Cubic MnCoNiSi from first principles

This crystal was derived from MnCoNiSn (F-43m) by replacing Sn by Si.

Method
Structure relaxed by PBE in the program GPAW. Also run on that structure: r2SCAN (VASP). Relaxed separately: the machine-learned potential SevenNet-l3i5 and rVV10 (VASP).

Computing times, on virtual CPUs of a shared server
Method | k-points | One run
PBE (GPAW) | 11×11×11 | 2.1 min on 4 CPUs
rVV10 (VASP) | 11×11×11 | not given
r2SCAN (VASP) | 11×11×11 | not given
SevenNet-l3i5 | n/a | under 1 s on 1 CPU
One run is the wall time to compute the 4-atom cell from scratch, at fixed geometry with those k-points, plus any analysis of its bands, orbitals and charges, which differs between methods.

A machine-learned potential finds that this structure, once disturbed, distorts and gains at least 22 meV per atom. The density of states is a broadened average over interpolated bands, and can be 20% or more from the value at the Fermi level itself. The formation energy's elemental references include antiferromagnetic fcc Mn. The Fermi velocity is from interpolated bands, which at times puts it 10 to 20% too low. Bulk MnCoNiSi was computed with parallel spins. At its relaxed geometry under PBE, one antiparallel start ends about 25 meV per magnetic atom higher, and no other order was tried.

Properties
Property | Method and value
Formation energy (eV/atom) | PBE gives −0.343, SevenNet-l3i5 gives −0.403, rVV10 gives −0.297
Spin moment per atom (μB) | PBE gives 1.16, r2SCAN gives 1.47, rVV10 gives 1.14
Volume per atom (Å³) | PBE gives 11.44, SevenNet-l3i5 gives 11.26, rVV10 gives 11.49
Density of states at E_F (states/eV per atom) | PBE gives 0.93, r2SCAN gives 0.35, rVV10 gives 0.96
Highest phonon at Γ (cm⁻¹) | SevenNet-l3i5 gives 288
Mean Fermi velocity (10⁵ m/s) | PBE gives 2.9, r2SCAN gives 5.2, rVV10 gives 2.8

It has no band gap in PBE, and the states at the Fermi level are mainly Co d and Ni d.

Stability
At 0 K, PBE in the program VASP finds no imaginary vibration at the zone centre, though SevenNet-l3i5 finds it unstable against strain.

Structure
The crystal is cubic (F-43m). Its primitive cell in extended XYZ format, in Å:
4
Lattice="0 2.839 2.839 2.839 0 2.839 2.839 2.839 0" pbc="T T T"
Mn 0 0 0
Co 1.419 1.419 1.419
Ni 4.258 4.258 4.258
Si 2.839 2.839 2.839